Computed properties of Ba3CaFeRuO9 (P3m1)

This crystal was modelled from Ba3CaRu2O9 (P-3m1) by replacing 50% of the Ru by Fe in an ordered pattern.

How was it computed?
We optimised the atoms and lattice with plane-wave r2SCAN in our DFT code, keeping the symmetry. We then ran PBEsol+SOC (VASP) on the result. For comparison we relaxed it with the hybrid HSE06 (our DFT code).

Computing times, on virtual CPUs of a shared AMD EPYC server
Method | k-points | One run
r2SCAN (our DFT code) | 6×6×4 | 3.1 min on 1 CPU
PBEsol+SOC (VASP) | 6×6×4 | not given
SCAN (VASP) | 6×6×4 | not given
v2-sregTM (VASP) | 6×6×4 | not given
HSE06 (our DFT code) | 6×6×4 | 1.7 min on 8 CPUs
PBEsol+DMFT (w2dynamics) | 8×8×6 | not given
One run is the wall time to compute the 15-atom cell from scratch, at fixed geometry with those k-points, plus any analysis of its bands, orbitals and charges, which differs between methods. DMFT's k-points and times are for primitive cells, which can have fewer atoms, and one run covers its bands and all the iterations of its loop.

The spins were started parallel, and another order may lie lower.

Where are the atoms?
The crystal is trigonal (P3m1). Its primitive cell in extended XYZ format, in Å:
15
Lattice="5.7516 0 0 -2.8758 4.981 0 0 0 7.1148" pbc="T T T"
O 0 4.945 7.093
O -1.407 2.508 7.093
O 1.407 2.508 7.093
O -1.286 4.063 4.933
O 4.214 0.888 2.234
O 0 1.836 4.933
O 2.876 3.206 2.234
O 1.286 4.063 4.933
O 1.538 0.888 2.234
Ca 0 0 3.58
Fe 0 3.321 5.895
Ru 2.876 1.66 1.133
Ba 0 0 0.016
Ba 0 3.321 2.266
Ba 2.876 1.66 4.804

What does the calculation predict?
Method | Band gap (eV) | Formation energy (eV/atom) | Spin moment per atom (μB) | Volume per atom (Å³)
r2SCAN | 0.47 | −2.358 | 0.40 | 13.59
HSE06 | 1.63 | −2.111 | 0.40 | 13.52
PBEsol+SOC | 0.00 | n/a | 0.35 | n/a

In r2SCAN the valence edge is mainly O p and Ru d; the conduction edge is mainly Fe d and O p. The machine-learned potential MACE-MPA-0 disagrees on the volume per atom, giving 14.61 Å³. Dynamical mean-field theory (PBEsol+DMFT in w2dynamics; U = 7.2 eV and J = 0.82 eV on Fe d; U = 4.8 eV and J = 0.62 eV on Ru d; a static U of 8 eV on O p) describes the paramagnet at 600 K. Such results depend on U and J, and a gap is typically 0.6 eV off. The paramagnet is an insulator, whose states are 44% Fe and Ru d just below the gap and 68% just above. It has a gap of about 1.0 eV and unscreened d moments of up to 2.9 μB.

What is known of its stability?
At 0 K, r2SCAN finds it unstable, with imaginary vibration at the zone centre (down to 63i cm⁻¹), though PBEsol in our DFT code finds no imaginary vibration at the zone centre.